Mg5Ru4In (P4/mmm)

Mg5Ru4In was derived from Sc5Ru4In (P4/mmm) by replacing Sc by Mg.

How was it computed?
r2SCAN: meta-GGA DFT, gave the structure
HSEsol+SOC: hybrid DFT, relaxed for itself
PBEsol: plane-wave DFT, relaxed for itself

Computing times, on virtual CPUs of a shared AMD EPYC server
Method | k-points | One run
r2SCAN | 9×9×2 | 40 s on 1 CPU
PBEsol | 9×9×2 | 23 s on 1 CPU
r2SCAN+SOC | 9×9×2 | 37 s on 2 CPUs
HSEsol+SOC | 9×9×2 | 2 min on 16 CPUs
One run is the wall time to compute the 10-atom cell from scratch, at fixed geometry with those k-points, plus any analysis of its bands, orbitals and charges, which differs between methods.

A machine-learned potential finds that this structure, once disturbed, distorts and gains at least 44 meV per atom. HSEsol+SOC tends to make a metal's bands too wide and its moments too large, so a GGA is often nearer to measurement. HSEsol is HSE06's screened hybrid on PBEsol in place of PBE. The density of states is a broadened average over interpolated bands, and can be 20% or more from the value at the Fermi level itself.

Where are the atoms?
The crystal is tetragonal (P4/mmm). Its primitive cell in POSCAR format:
Mg5Ru4In
1.0
3.3313 0 0
0 3.3313 0
0 0 14.7075
Mg Ru In
5 4 1
Direct
0 0 0
0 0 0.1855
0 0 0.8145
0 0 0.3707
0 0 0.6293
0.5 0.5 0.0884
0.5 0.5 0.9116
0.5 0.5 0.2752
0.5 0.5 0.7248
0.5 0.5 0.5

What is known of its stability?
At 0 K, PBEsol finds no imaginary vibration at the zone centre, though the machine-learned potential PET-OMat-S finds it unstable, with imaginary vibration in a supercell of 40 atoms (down to 122i cm⁻¹). In r2SCAN it is unstable against its elements.

What does the calculation predict?
Property | r2SCAN | HSEsol+SOC | PBEsol
Formation energy (eV/atom) | 0.148 | n/a | 0.209
Volume per atom (Å³) | 16.32 | 15.78 | 16.15
Bulk modulus (GPa) | 92 | n/a | 90
Density of states at E_F (states/eV per atom) | 0.86 | 0.52 | 0.95
Shear modulus (GPa) | 43 | n/a | 41
Highest phonon at Γ (cm⁻¹) | n/a | n/a | 406

It has no band gap in r2SCAN, and the states at the Fermi level are mainly Ru d. It has none in HSEsol+SOC either.